Magnetic moments of Gd3GaO6 (Cmc21)

The starting structure is Materials Project mp-3594.

VASP relaxed the atoms and the lattice in PBE+U, with PBE PAW potentials (O, Ga_d, Gd), a 520 eV cutoff, Gaussian smearing of 0.05 eV, U = 6 eV on Gd f and 3×3×4 k-points along the computed cell's own vectors. The spins are collinear and spin–orbit coupling is left out, so no moment has an orbital part. An atom's moment is the part within a sphere round it, so the atoms' moments needn't add up to the cell's. In a test, a search of spin orders like the one below ended with antiparallel spins for three in four known antiferromagnets, and with parallel ones for seven in eight ferromagnets.

Computing times, on virtual CPUs of a shared Intel Xeon server
Method | k-points | Work | Runs | Total CPU time
PBE+U (VASP) | 3×3×4 | 1 cell of 20 atoms, relaxed | 4 | 6.2 h
A total includes any relaxation, mostly from another method's geometry, and further runs for band edges, spin states, other properties or references, whose cells and meshes can differ.

The PBE+U formation energy is against the pure elements, each relaxed by the same method. It includes the fitted corrections of Wang et al. (2021) that the Materials Project uses: −0.687 eV for each O. In a test on known compounds, such values lay typically 0.05 eV per atom from measured enthalpies, and over 0.18 in one case of ten. It doesn't show whether the crystal is stable against other compounds.

The crystal is orthorhombic, Cmc21 (No. 36), with a = 9.072 Å, b = 11.375 Å, c = 5.528 Å. These and the sites are of the conventional cell, and the computed one has 20 atoms.

Element | Site | Position | Spin moment in PBE+U (μB)
O | 4a | 0, 0.2149, 0.6664 | −0.02
O | 4a | 0, 0.0402, 0.1390 | −0.02
O | 8b | 0.3401, 0.0152, 0.1965 | −0.03
O | 8b | 0.1565, 0.2629, 0.1746 | −0.02
Ga | 4a | 0, 0.1925, 0.0003 | 0.00
Gd | 4a | 0, 0.3973, 0.4222 | 6.84
Gd | 8b | 0.1936, 0.1058, 0.4678 | 6.84

Property | Method and value
Net spin moment of the 20-atom cell | PBE+U gives 42.00 μB
Formation energy | PBE+U gives −3.495 eV/atom
Volume | PBE+U gives 14.26 Å³ per atom

In PBE+U the state given has parallel spins, and a gap at the computed k-points. Its spins started with sizes of 7 μB on Gd. The crystal was first relaxed from a start with parallel spins, and two other patterns of signs were then tried at that geometry. The first state is the one given. The nearest other had antiparallel spins that cancel, and lay within 1 meV per atom of Gd of it, above or below. So small a difference leaves the true order open. The relaxation kept the symmetry of the atoms and their starting spins. Any distortions of under 0.02 Å were then averaged out.

The measured lattice constant c is 5.4796 Å (Liu et al., 2004; the middle of 3 reports), while PBE+U gives 5.528 Å. The measured lattice constant a is 8.9911 Å (Liu et al., 2004; the middle of 3 reports), while PBE+U gives 9.072 Å. The measured lattice constant b is 11.2801 Å (Liu et al., 2004; the middle of 3 reports), while PBE+U gives 11.375 Å.